SrMnSi2O7 (Cmcm)

The starting structure is that of SrTiSi2O7 (Cmcm), with Ti replaced by Mn.

VASP relaxed the atoms and the lattice in PBE+U, with PBE PAW potentials (O, Si, Mn_pv, Sr_sv), a 520 eV cutoff, Gaussian smearing of 0.05 eV, U = 3.9 eV on Mn d and 5×5×3 k-points along the computed cell's own vectors. r2SCAN was run once at that geometry, with no U, from the same starting spins. The spins are collinear and spin–orbit coupling is left out, so no moment has an orbital part. An atom's moment is the part within a sphere round it, so the atoms' moments needn't add up to the cell's. In a test, such moments on V to Ni lay typically 0.2 to 0.4 μB from measured ordered moments. In a test, a search of spin orders like the one below ended with antiparallel spins for three in four known antiferromagnets, and with parallel ones for seven in eight ferromagnets.

Computing times, on virtual CPUs of a shared server
Method | k-points | Work | Runs | Total CPU time
PBE+U (VASP) | 5×5×3 | 1 cell of 22 atoms, relaxed | 4 | 83 min
r2SCAN (VASP) | 5×5×3 | 1 cell of 22 atoms, fixed geometry | 1 | 52 min
A total includes any relaxation, mostly from another method's geometry, and further runs for band edges, spin states, other properties or references, whose cells and meshes can differ.

The PBE+U formation energy is against the pure elements, each relaxed by the same method but with no U on Mn. It includes the fitted corrections of Wang et al. (2021) that the Materials Project uses: −0.687 eV for each O and −1.668 eV for each Mn. In a test on known compounds, such values lay typically 0.05 eV per atom from measured enthalpies, and over 0.18 in one case of ten. It doesn't show whether the crystal is stable against other compounds.

The crystal is orthorhombic, Cmcm (No. 63), with a = 5.350 Å, b = 14.778 Å, c = 7.084 Å. These and the sites are of the conventional cell, and the computed one has 22 atoms.

Element | Site | Position | Spin moment in PBE+U (μB) | Spin moment in r2SCAN (μB)
O | 4c | 0, 0.6386, 1/4 | 0.00 | 0.00
O | 4c | 0, 0.0052, 3/4 | 0.16 | 0.29
O | 16h | 0.2521, 0.3460, 0.0620 | −0.02 | 0.00
O | 4b | 0, 1/2, 0 | 0.00 | 0.00
Si | 8f | 0, 0.6073, 0.0231 | 0.01 | 0.01
Mn | 4c | 0, 0.1195, 3/4 | 2.78 | 2.55
Sr | 4c | 0, 0.1987, 1/4 | 0.00 | 0.00

Net spin moment of the 22-atom cell: PBE+U gives 6.00 μB, r2SCAN gives 5.99 μB
Formation energy: PBE+U gives −2.824 eV/atom
Volume: PBE+U gives 12.73 Å³ per atom

In PBE+U the state given has parallel spins, and a gap at the computed k-points. Its spins started with sizes of 5 μB on Mn. The crystal was first relaxed from a start with parallel spins, and one other pattern of signs was then tried at that geometry. The first state is the one given. The other had antiparallel spins that cancel, and lay within 1 meV per atom of Mn of it, above or below. So small a difference leaves the true order open. The relaxation kept the symmetry of the atoms and their starting spins. Any distortions of under 0.02 Å were then averaged out.